Relaxed structures: W3MoS8

One point defect at a time was put into W3MoS8: Mo-on-S antisite (site 3 of 4); S-on-W antisite (site 1 of 3); W vacancy (site 3 of 3). The perfect cell has 24 atoms. Its lattice was held, and the atoms relaxed.

A neutral Mo-on-S antisite (site 3 of 4) in W3MoS8 (Pmm2), 24-atom cell, spin-polarized, relaxed in rev-vdW-DF2 (VASP):
24
Lattice="-6.3387 0 0 3.1693 0 5.4906 0 12.3787 0" pbc="T T T"
W -4.754 0.044 0.914
W -1.585 0.069 0.91
Mo -4.754 4.173 0.909
S -1.585 4.574 0.886
S -4.754 7.737 0.918
S -1.585 7.736 0.911
S -3.183 1.646 1.822
S 0.013 1.646 1.822
Mo -3.191 6.164 1.811
Mo 0.022 6.164 1.811
S -3.164 10.859 1.833
S -0.006 10.859 1.833
W -3.173 0.068 3.662
W 0.004 0.068 3.662
S -3.191 4.58 3.679
S 0.021 4.58 3.679
S -3.174 7.736 3.663
S 0.005 7.736 3.663
S -1.585 1.645 4.59
S 1.585 1.647 4.575
W -1.585 6.167 4.61
W 1.585 6.172 4.581
S -1.585 10.858 4.569
S 1.585 10.86 4.575

A neutral S-on-W antisite (site 1 of 3) in W3MoS8 (Pmm2), 24-atom cell, relaxed in rev-vdW-DF2 (VASP):
{"group": "Amm2", "cell": {"a": 12.379, "b": 6.339, "c": 10.981}, "sites": [["Mo", "2b", 0.5, 0, 0.1633], ["Mo", "2b", 0.5, 0, 0.6633], ["S", "2a", 0, 0, 0.3989], ["S", "4c", 0.1261, 0, 0.1637], ["S", "4c", 0.1268, 0, 0.6634], ["S", "4c", 0.373, 0, 0.8308], ["S", "4c", 0.3731, 0, 0.3305], ["S", "8f", 0.1282, 0.2409, 0.9137], ["S", "8f", 0.3728, 0.2499, 0.0805], ["W", "2a", 0, 0, 0.8289], ["W", "4d", 0, 0.2394, 0.0816], ["W", "4e", 0.5, 0.2498, 0.4145]]}

A neutral W vacancy (site 3 of 3) in W3MoS8 (Pmm2), 24-atom cell, relaxed in rev-vdW-DF2 (VASP):
{"group": "Amm2", "cell": {"a": 12.379, "b": 6.339, "c": 10.981}, "sites": [["Mo", "4e", 0.5, 0.2499, 0.9162], ["S", "4c", 0.1232, 0, 0.6667], ["S", "4c", 0.1268, 0, 0.1653], ["S", "4c", 0.3728, 0, 0.8333], ["S", "4c", 0.373, 0, 0.3333], ["S", "8f", 0.1269, 0.248, 0.9173], ["S", "8f", 0.3729, 0.25, 0.5834], ["W", "2a", 0, 0, 0.8405], ["W", "2b", 0.5, 0, 0.1671], ["W", "2b", 0.5, 0, 0.6672], ["W", "4d", 0, 0.2393, 0.0797]]}
